Relaxed structures: AuAg

Films of AuAg with (10-10) faces were cut to different thicknesses. Each has the bulk's composition, and bare surfaces. Indices refer to the conventional cell of the ordered crystal (R-3m). On the cubic axes of the simpler crystal in which Ag and Au aren't told apart, (10-10) is of the type {211}. The in-plane lattice was held at the bulk's, and all atoms relaxed.

The (10-10) surface of AuAg (R-3m), 4.2 Å film, relaxed in PBE (VASP):
10
Lattice="2.9435 0 0 0 14.2718 0 0 0 16.3989" pbc="T T F"
Ag 0 2.077 6.939
Au 1.472 4.492 6.954
Au 0 9.246 6.98
Ag 1.472 11.678 6.987
Au 1.472 0 8.199
Ag 1.472 7.136 8.199
Ag 1.472 2.594 9.412
Au 0 5.026 9.419
Au 1.472 9.78 9.445
Ag 0 12.194 9.46

The (10-10) surface of AuAg (R-3m), 5.1 Å film, relaxed in PBE (VASP):
12
Lattice="2.9435 0 0 0 14.2718 0 0 0 17.2486" pbc="T T F"
Au 1.472 4.124 6.199
Ag 1.472 6.82 7.126
Au 0 9.23 7.267
Ag 0 2.009 7.35
Ag 1.472 11.617 7.62
Au 0 4.807 8.638
Au 1.472 14.222 8.61
Ag 0 7.412 9.628
Ag 1.472 2.749 9.898
Au 1.472 9.799 9.982
Ag 0 12.209 10.123
Au 0 0.633 11.049

The (10-10) surface of AuAg (R-3m), 5.9 Å film, relaxed in PBE (VASP):
14
Lattice="2.9435 0 0 0 14.2718 0 0 0 18.0983" pbc="T T F"
Au 1.472 4.631 6.64
Ag 1.472 11.801 6.584
Ag 0 2.284 7.282
Au 0 9.495 7.379
Au 1.472 14.253 8.016
Ag 1.472 7.165 8.126
Au 0 4.757 9.049
Ag 0 11.893 9.049
Ag 1.472 2.349 9.972
Au 1.472 9.534 10.082
Au 0 0.019 10.72
Ag 0 7.231 10.816
Au 1.472 4.884 11.458
Ag 1.472 11.985 11.515

The (10-10) surface of AuAg (R-3m), 6.8 Å film, relaxed in PBE (VASP):
16
Lattice="2.9435 0 0 0 14.2718 0 0 0 18.948" pbc="T T F"
Au 1.472 4.568 6.672
Ag 1.472 11.811 6.662
Ag 0 2.235 7.253
Au 0 9.506 7.364
Ag 1.472 7.137 8.027
Au 1.472 14.229 8.111
Au 0 4.874 9.087
Ag 0 11.922 9.153
Ag 1.472 2.35 9.795
Au 1.472 9.398 9.861
Au 0 0.043 10.837
Ag 0 7.135 10.921
Au 1.472 4.766 11.584
Ag 1.472 12.037 11.695
Ag 0 2.461 12.286
Au 0 9.704 12.276
